PdPt2S3 (Cmc21)

This crystal was built from PdPt2Te3 (Cmc21; itself made from PtTe by substitution) by replacing Te by S.

How was it computed?
GPAW relaxed the cell in PBE, with GPAW's PBE PAW data sets, plane waves to 500 eV, Gaussian smearing of 0.1 eV. A copy was also relaxed with the machine-learned potential PET-MAD-S 1.6.

Computing times, on virtual CPUs of a shared server
Method | k-points | One run
PBE (GPAW) | 8×6×8 | 4.7 min on 8 CPUs
PET-MAD-S 1.6 | n/a | under 1 s on 1 CPU
One run is the wall time to compute the 12-atom cell from scratch, at fixed geometry with those k-points, plus any analysis of its bands, orbitals and charges, which differs between methods.

An atom moved by 1.5 Å as the cell relaxed, so its bonds may not be those that it was built with. The cell's proportions changed by 23% as it relaxed. The density of states is a broadened average over interpolated bands, and can be 20% or more from the value at the Fermi level itself. The formation energy's elemental references include the S8 molecule.

Where are the atoms?
The crystal is orthorhombic (Cmc21). Its primitive cell in extended XYZ format, in Å:
12
Lattice="-3.5931 0 0 0 0 -5.8948 -1.7966 -10.4035 0" pbc="T T T"
Pd -3.593 -7.046 -5.398
Pd -1.797 -3.358 -2.451
S -3.593 -4.769 -5.776
S -1.797 -5.634 -2.829
S -1.797 -1.042 -2.348
S -3.593 -1.843 -5.268
S -1.797 -8.561 -2.321
S -3.593 -9.362 -5.295
Pt -3.593 -7.078 -2.459
Pt -1.797 -3.325 -5.406
Pt -3.593 -0.011 -0.856
Pt -1.797 -10.392 -3.803

What is known of its stability?
At 0 K, PET-MAD-S 1.6 finds almost no stiffness against one strain.

What does the calculation predict?
Method | Formation energy (eV/atom) | Volume per atom (Å³) | Density of states within 0.4 eV of E_F (states/eV per atom)
PBE | −0.155 | 18.36 | 0.56
PET-MAD-S 1.6 | −0.280 | 17.73 | n/a

It has no band gap in PBE, and the states at the Fermi level are mainly Pt d, Pd d and S p.